Relaxed structures: Hf3Co2Zn3

Films of Hf3Co2Zn3 with (10-10) faces were cut to different thicknesses. Each has the bulk's composition, and bare surfaces. Indices refer to the conventional cell of the ordered crystal (P-62m). The in-plane lattice was held at the bulk's, and all atoms relaxed.

Hf3Co2Zn3 (P-62m), relaxed in PBEsol:
{"group": "P-62m", "cell": {"a": 6.698, "c": 3.239}, "sites": [["Co", "2d", "1/3", "2/3", 0.5], ["Hf", "3f", 0, 0.578, 0], ["Zn", "3g", 0, 0.2278, 0.5]]}

The (10-10) surface of Hf3Co2Zn3 (P-62m), 5.8 Å film, relaxed in r2SCAN:
8
Lattice="6.7462 0 0 0 3.2494 0 0 0 17.8851" pbc="T T F"
Hf 1.811 0 6.719
Co 6.735 1.625 6.997
Zn 4.212 1.625 7.479
Hf 6.3 0 8.943
Zn 1.915 1.625 8.943
Zn 4.212 1.625 10.407
Co 6.735 1.625 10.888
Hf 1.811 0 11.167

The (10-10) surface of Hf3Co2Zn3 (P-62m), 5.8 Å film, relaxed in PBEsol:
8
Lattice="6.697 0 0 0 3.2398 0 0 0 17.8851" pbc="T T F"
Hf 1.801 0 6.727
Co 6.694 1.62 7.013
Zn 4.177 1.62 7.518
Hf 6.247 0 8.943
Zn 1.894 1.62 8.943
Zn 4.177 1.62 10.367
Co 6.694 1.62 10.873
Hf 1.801 0 11.158

The (10-10) surface of Hf3Co2Zn3 (P-62m), 11.6 Å film, relaxed in r2SCAN:
16
Lattice="6.7462 0 0 0 3.2494 0 0 0 23.6788" pbc="T T F"
Hf 1.832 0 6.727
Co 0.001 1.625 6.965
Zn 4.211 1.625 7.474
Hf 6.279 0 8.921
Zn 1.857 1.625 8.989
Zn 4.161 1.625 10.238
Co 6.717 1.625 10.866
Hf 1.926 0 11.37
Hf 5.3 0 12.309
Co 3.344 1.625 12.813
Zn 0.788 1.625 13.441
Zn 5.23 1.625 14.69
Hf 2.906 0 14.758
Zn 0.838 1.625 16.205
Co 3.375 1.625 16.714
Hf 5.205 0 16.952

The (10-10) surface of Hf3Co2Zn3 (P-62m), 11.6 Å film, relaxed in PBEsol:
16
Lattice="6.697 0 0 0 3.2398 0 0 0 23.6788" pbc="T T F"
Hf 1.815 0 6.75
Co 0.004 1.62 7.011
Zn 4.175 1.62 7.514
Hf 6.229 0 8.946
Zn 1.848 1.62 9.001
Zn 4.129 1.62 10.252
Co 6.67 1.62 10.873
Hf 1.918 0 11.369
Hf 5.266 0 12.31
Co 3.321 1.62 12.806
Zn 0.78 1.62 13.426
Hf 2.88 0 14.733
Zn 5.197 1.62 14.678
Zn 0.827 1.62 16.164
Co 3.353 1.62 16.668
Hf 5.164 0 16.929

The (10-10) surface of Hf3Co2Zn3 (P-62m), 17.4 Å film, relaxed in r2SCAN:
24
Lattice="6.7462 0 0 0 3.2494 0 0 0 29.4725" pbc="T T F"
Hf 1.858 0 6.716
Co 0.026 1.625 6.946
Zn 4.232 1.625 7.437
Hf 6.28 0 8.895
Zn 1.854 1.625 8.971
Zn 4.16 1.625 10.207
Co 6.718 1.625 10.844
Hf 1.927 0 11.356
Hf 5.293 0 12.277
Co 3.356 1.625 12.784
Zn 0.753 1.625 13.41
Hf 2.843 0 14.736
Zn 5.198 1.625 14.736
Zn 0.753 1.625 16.063
Co 3.356 1.625 16.688
Hf 5.293 0 17.195
Hf 1.927 0 18.117
Co 6.718 1.625 18.629
Zn 4.16 1.625 19.265
Zn 1.854 1.625 20.501
Hf 6.28 0 20.578
Zn 4.232 1.625 22.036
Co 0.026 1.625 22.526
Hf 1.858 0 22.756

The (10-10) surface of Hf3Co2Zn3 (P-62m), 17.4 Å film, relaxed in PBEsol:
24
Lattice="6.697 0 0 0 3.2398 0 0 0 29.4725" pbc="T T F"
Hf 1.844 0 6.767
Co 0.03 1.62 7.012
Zn 4.197 1.62 7.502
Hf 6.229 0 8.94
Zn 1.844 1.62 9.009
Zn 4.127 1.62 10.243
Co 6.668 1.62 10.873
Hf 1.919 0 11.379
Hf 5.257 0 12.3
Co 3.332 1.62 12.802
Zn 0.747 1.62 13.416
Hf 2.816 0 14.736
Zn 5.158 1.62 14.736
Zn 0.747 1.62 16.056
Co 3.332 1.62 16.671
Hf 5.257 0 17.173
Hf 1.919 0 18.093
Co 6.668 1.62 18.6
Zn 4.127 1.62 19.23
Hf 6.229 0 20.533
Zn 1.844 1.62 20.464
Zn 4.197 1.62 21.97
Co 0.03 1.62 22.461
Hf 1.844 0 22.705
